Relaxed structures: Ti2PdNi2

Films of Ti2PdNi2 with (100) faces were cut to different thicknesses. Each has the bulk's composition, and bare surfaces. Indices refer to the conventional cell of the ordered crystal (P4/mbm). The in-plane lattice was held at the bulk's, and all atoms relaxed.

Ti2PdNi2 (P4/mbm), relaxed in PBEsol (VASP):
{"group": "P4/mbm", "cell": {"a": 6.765, "c": 2.895}, "sites": [["Ni", "4h", 0.1272, 0.3728, 0.5], ["Pd", "2b", 0, 0, 0.5], ["Ti", "4g", 0.1718, 0.6718, 0]]}

The (100) surface of Ti2PdNi2 (P4/mbm), 6.7 Å film, relaxed in r2SCAN (VASP):
10
Lattice="6.8176 0 0 0 2.91 0 0 0 18.6916" pbc="T T F"
Ti 4.676 0 6.725
Ni 2.511 1.455 6.782
Pd 6.79 1.455 7.683
Ni 4.244 1.455 8.515
Ti 2.233 0 8.783
Ti 5.641 0 9.909
Ni 0.835 1.455 10.176
Pd 3.381 1.455 11.009
Ni 5.919 1.455 11.91
Ti 1.267 0 11.966

The (100) surface of Ti2PdNi2 (P4/mbm), 6.7 Å film, relaxed in PBEsol (VASP):
10
Lattice="6.765 0 0 0 2.8952 0 0 0 18.6916" pbc="T T F"
Ti 4.642 0 6.735
Ni 2.491 1.448 6.793
Pd 6.74 1.448 7.703
Ni 4.212 1.448 8.514
Ti 2.21 0 8.78
Ti 5.592 0 9.912
Ni 0.83 1.448 10.177
Pd 3.358 1.448 10.988
Ni 5.873 1.448 11.899
Ti 1.259 0 11.956

The (100) surface of Ti2PdNi2 (P4/mbm), 10.1 Å film, relaxed in r2SCAN (VASP):
15
Lattice="6.8176 0 0 0 2.91 0 0 0 22.0639" pbc="T T F"
Ti 4.626 0 6.701
Ni 2.468 1.455 6.761
Pd 6.747 1.455 7.668
Ni 4.197 1.455 8.509
Ti 2.178 0 8.753
Ti 5.641 0 9.862
Ni 0.874 1.455 10.189
Pd 3.409 1.455 11.032
Ni 5.944 1.455 11.875
Ti 1.177 0 12.202
Ti 4.639 0 13.311
Ni 2.62 1.455 13.555
Pd 0.071 1.455 14.396
Ni 4.349 1.455 15.303
Ti 2.192 0 15.363

The (100) surface of Ti2PdNi2 (P4/mbm), 10.1 Å film, relaxed in PBEsol (VASP):
15
Lattice="6.765 0 0 0 2.8952 0 0 0 22.0639" pbc="T T F"
Ti 4.589 0 6.726
Ni 2.45 1.448 6.782
Pd 6.697 1.448 7.695
Ni 4.164 1.448 8.522
Ti 2.156 0 8.762
Ti 5.593 0 9.872
Ni 0.868 1.448 10.194
Pd 3.382 1.448 11.032
Ni 5.897 1.448 11.87
Ti 1.172 0 12.192
Ti 4.609 0 13.302
Ni 2.601 1.448 13.542
Pd 0.068 1.448 14.369
Ti 2.176 0 15.338
Ni 4.315 1.448 15.282

The (100) surface of Ti2PdNi2 (P4/mbm), 13.5 Å film, relaxed in r2SCAN (VASP):
20
Lattice="6.8176 0 0 0 2.91 0 0 0 25.4363" pbc="T T F"
Ti 4.645 0 6.691
Ni 2.491 1.455 6.741
Pd 6.767 1.455 7.648
Ni 4.219 1.455 8.501
Ti 2.196 0 8.728
Ti 5.682 0 9.843
Ni 0.905 1.455 10.175
Pd 3.43 1.455 11.022
Ni 5.975 1.455 11.872
Ti 1.187 0 12.208
Ti 4.596 0 13.228
Ni 2.566 1.455 13.565
Pd 0.021 1.455 14.415
Ni 4.314 1.455 15.261
Ti 2.273 0 15.593
Ti 5.605 0 16.708
Ni 0.81 1.455 16.935
Pd 3.358 1.455 17.789
Ti 1.236 0 18.746
Ni 5.9 1.455 18.695

The (100) surface of Ti2PdNi2 (P4/mbm), 13.5 Å film, relaxed in PBEsol (VASP):
20
Lattice="6.765 0 0 0 2.8952 0 0 0 25.4363" pbc="T T F"
Ti 4.611 0 6.725
Ni 2.474 1.448 6.775
Pd 6.719 1.448 7.686
Ni 4.189 1.448 8.523
Ti 2.177 0 8.752
Ti 5.633 0 9.865
Ni 0.897 1.448 10.192
Pd 3.403 1.448 11.028
Ni 5.926 1.448 11.881
Ti 1.179 0 12.209
Ti 4.561 0 13.228
Ni 2.544 1.448 13.555
Pd 0.021 1.448 14.408
Ni 4.28 1.448 15.245
Ti 2.25 0 15.571
Ti 5.559 0 16.684
Ni 0.806 1.448 16.913
Pd 3.336 1.448 17.75
Ti 1.228 0 18.712
Ni 5.857 1.448 18.661
